Relaxed structures: Cd2Hg2ZnSe5

In Cd2Hg2ZnSe5, every Hg atom was replaced by Mg, Sn or Pb. Each began in the structure of Cd2Hg2ZnSe5, and the atoms and the lattice relaxed within its symmetry.

Cd2Mg2ZnSe5 (R3m), relaxed in r2SCAN (our DFT code):
{"group": "R3m", "cell": {"a": 4.211, "c": 51.901}, "sites": [["Cd", "3a", 0, 0, 0.4002], ["Cd", "3a", 0, 0, 0.9968], ["Mg", "3a", 0, 0, 0.2016], ["Mg", "3a", 0, 0, 0.8022], ["Se", "3a", 0, 0, 0.152], ["Se", "3a", 0, 0, 0.3493], ["Se", "3a", 0, 0, 0.5511], ["Se", "3a", 0, 0, 0.7527], ["Se", "3a", 0, 0, 0.9457], ["Zn", "3a", 0, 0, 0.5984]]}

Cd2Mg2ZnSe5 (R3m), relaxed in PBEsol (our DFT code):
{"group": "R3m", "cell": {"a": 4.19, "c": 51.602}, "sites": [["Cd", "3a", 0, 0, 0.0031], ["Cd", "3a", 0, 0, 0.6001], ["Mg", "3a", 0, 0, 0.1981], ["Mg", "3a", 0, 0, 0.7983], ["Se", "3a", 0, 0, 0.054], ["Se", "3a", 0, 0, 0.2478], ["Se", "3a", 0, 0, 0.4485], ["Se", "3a", 0, 0, 0.6508], ["Se", "3a", 0, 0, 0.8481], ["Zn", "3a", 0, 0, 0.4012]]}

Cd2Mg2ZnSe5 (R3m), relaxed in LDA (SIESTA):
{"group": "R3m", "cell": {"a": 4.172, "c": 51.296}, "sites": [["Cd", "3a", 0, 0, 0.003], ["Cd", "3a", 0, 0, 0.6003], ["Mg", "3a", 0, 0, 0.1982], ["Mg", "3a", 0, 0, 0.7981], ["Se", "3a", 0, 0, 0.0539], ["Se", "3a", 0, 0, 0.2481], ["Se", "3a", 0, 0, 0.4485], ["Se", "3a", 0, 0, 0.651], ["Se", "3a", 0, 0, 0.8481], ["Zn", "3a", 0, 0, 0.4008]]}

Cd2Sn2ZnSe5 (R3m), unstable to distortion according to a learned potential, relaxed in r2SCAN (our DFT code):
{"group": "R3m", "cell": {"a": 4.196, "c": 59.46}, "sites": [["Cd", "3a", 0, 0, 0.3914], ["Cd", "3a", 0, 0, 0.9967], ["Se", "3a", 0, 0, 0.1527], ["Se", "3a", 0, 0, 0.3457], ["Se", "3a", 0, 0, 0.5642], ["Se", "3a", 0, 0, 0.741], ["Se", "3a", 0, 0, 0.9507], ["Sn", "3a", 0, 0, 0.2062], ["Sn", "3a", 0, 0, 0.7945], ["Zn", "3a", 0, 0, 0.6069]]}

Cd2Sn2ZnSe5 (R3m), unstable to distortion according to a learned potential, relaxed in PBEsol (our DFT code):
{"group": "R3m", "cell": {"a": 4.164, "c": 58.492}, "sites": [["Cd", "3a", 0, 0, 0.3917], ["Cd", "3a", 0, 0, 0.9966], ["Se", "3a", 0, 0, 0.1531], ["Se", "3a", 0, 0, 0.3461], ["Se", "3a", 0, 0, 0.5637], ["Se", "3a", 0, 0, 0.742], ["Se", "3a", 0, 0, 0.9508], ["Sn", "3a", 0, 0, 0.2051], ["Sn", "3a", 0, 0, 0.7943], ["Zn", "3a", 0, 0, 0.6065]]}

Cd2Sn2ZnSe5 (R3m), unstable to distortion according to a learned potential, relaxed in LDA (SIESTA):
{"group": "R3m", "cell": {"a": 4.145, "c": 58.181}, "sites": [["Cd", "3a", 0, 0, 0.0034], ["Cd", "3a", 0, 0, 0.6085], ["Se", "3a", 0, 0, 0.0489], ["Se", "3a", 0, 0, 0.258], ["Se", "3a", 0, 0, 0.4361], ["Se", "3a", 0, 0, 0.6538], ["Se", "3a", 0, 0, 0.8467], ["Sn", "3a", 0, 0, 0.2062], ["Sn", "3a", 0, 0, 0.7952], ["Zn", "3a", 0, 0, 0.3932]]}

Cd2Pb2ZnSe5 (R3m), unstable to distortion according to a learned potential, relaxed in PBEsol (our DFT code):
{"group": "R3m", "cell": {"a": 4.225, "c": 58.439}, "sites": [["Cd", "3a", 0, 0, 0.0031], ["Cd", "3a", 0, 0, 0.6088], ["Pb", "3a", 0, 0, 0.2061], ["Pb", "3a", 0, 0, 0.7942], ["Se", "3a", 0, 0, 0.049], ["Se", "3a", 0, 0, 0.2594], ["Se", "3a", 0, 0, 0.4354], ["Se", "3a", 0, 0, 0.6544], ["Se", "3a", 0, 0, 0.8469], ["Zn", "3a", 0, 0, 0.3927]]}

Cd2Pb2ZnSe5 (R3m), unstable to distortion according to a learned potential, relaxed in LDA (SIESTA):
{"group": "R3m", "cell": {"a": 4.202, "c": 58.081}, "sites": [["Cd", "3a", 0, 0, 0.3911], ["Cd", "3a", 0, 0, 0.997], ["Pb", "3a", 0, 0, 0.2055], ["Pb", "3a", 0, 0, 0.7934], ["Se", "3a", 0, 0, 0.1532], ["Se", "3a", 0, 0, 0.3456], ["Se", "3a", 0, 0, 0.5648], ["Se", "3a", 0, 0, 0.7406], ["Se", "3a", 0, 0, 0.9513], ["Zn", "3a", 0, 0, 0.6076]]}

Cd2Pb2ZnSe5 (R3m), held on the lattice of Cd2Hg2ZnSe5, relaxed in r2SCAN (our DFT code):
{"group": "R3m", "cell": {"a": 4.28, "c": 52.687}, "sites": [["Cd", "3a", 0, 0, 0.3926], ["Cd", "3a", 0, 0, 0.9988], ["Pb", "3a", 0, 0, 0.2064], ["Pb", "3a", 0, 0, 0.7933], ["Se", "3a", 0, 0, 0.1522], ["Se", "3a", 0, 0, 0.3439], ["Se", "3a", 0, 0, 0.5647], ["Se", "3a", 0, 0, 0.7383], ["Se", "3a", 0, 0, 0.9497], ["Zn", "3a", 0, 0, 0.6102]]}

Cd2Pb2ZnSe5 (R3m), held on the lattice of Cd2Hg2ZnSe5, relaxed in PBEsol (our DFT code):
{"group": "R3m", "cell": {"a": 4.249, "c": 52.229}, "sites": [["Cd", "3a", 0, 0, 0.3926], ["Cd", "3a", 0, 0, 0.9985], ["Pb", "3a", 0, 0, 0.2063], ["Pb", "3a", 0, 0, 0.7932], ["Se", "3a", 0, 0, 0.1524], ["Se", "3a", 0, 0, 0.3438], ["Se", "3a", 0, 0, 0.565], ["Se", "3a", 0, 0, 0.7383], ["Se", "3a", 0, 0, 0.9492], ["Zn", "3a", 0, 0, 0.6108]]}

Cd2Pb2ZnSe5 (R3m), held on the lattice of Cd2Hg2ZnSe5, relaxed in LDA (SIESTA):
{"group": "R3m", "cell": {"a": 4.225, "c": 51.914}, "sites": [["Cd", "3a", 0, 0, 0.0017], ["Cd", "3a", 0, 0, 0.6078], ["Pb", "3a", 0, 0, 0.2073], ["Pb", "3a", 0, 0, 0.7934], ["Se", "3a", 0, 0, 0.0511], ["Se", "3a", 0, 0, 0.2624], ["Se", "3a", 0, 0, 0.4343], ["Se", "3a", 0, 0, 0.6566], ["Se", "3a", 0, 0, 0.8475], ["Zn", "3a", 0, 0, 0.3878]]}
